Relaxed structures: W2Mo2S5Te3

Sheets with different numbers of (100) layers were taken from layered W2Mo2S5Te3, stacked as in the bulk. Indices refer to the conventional cell of the ordered crystal (Cm). Each sheet stands free in vacuum, and its atoms and in-plane lattice relaxed.

A sheet of W2Mo2S5Te3 (Cm), 1 layer, relaxed in PBE+D3(BJ) (VASP):
12
Lattice="11.2273 0 0 0 3.2907 0 0 0 17.0333" pbc="T T F"
Te 0.91 1.645 6.439
S 3.845 0 6.847
S 9.254 0 7.095
S 6.569 1.645 7.087
Mo 2.86 1.645 8.336
W 0.01 0 8.43
W 5.555 0 8.53
Mo 8.412 1.645 8.64
S 3.628 0 9.937
S 1.021 1.645 9.862
Te 9.493 0 10.522
Te 6.438 1.645 10.517

A sheet of W2Mo2S5Te3 (Cm), 2 layers, relaxed in PBE+D3(BJ) (VASP):
24
Lattice="11.2299 0 0 0 3.2872 0 0 0 23.7696" pbc="T T F"
Te 0.934 1.644 6.417
S 3.854 0 6.812
S 9.298 0 7.043
S 6.593 1.644 7.033
Mo 2.88 1.644 8.312
W 0.035 0 8.409
W 5.575 0 8.478
Mo 8.448 1.644 8.577
S 1.043 1.644 9.849
S 3.656 0 9.905
Te 6.486 1.644 10.443
Te 9.503 0 10.485
Te 4.997 0 13.236
S 7.982 1.644 13.607
S 10.726 0 13.859
S 2.165 1.644 13.876
Mo 6.992 0 15.095
W 4.137 1.644 15.229
W 9.695 1.644 15.289
Mo 1.324 0 15.424
S 5.169 0 16.649
S 7.765 1.644 16.692
Te 10.565 0 17.282
Te 2.394 1.644 17.316
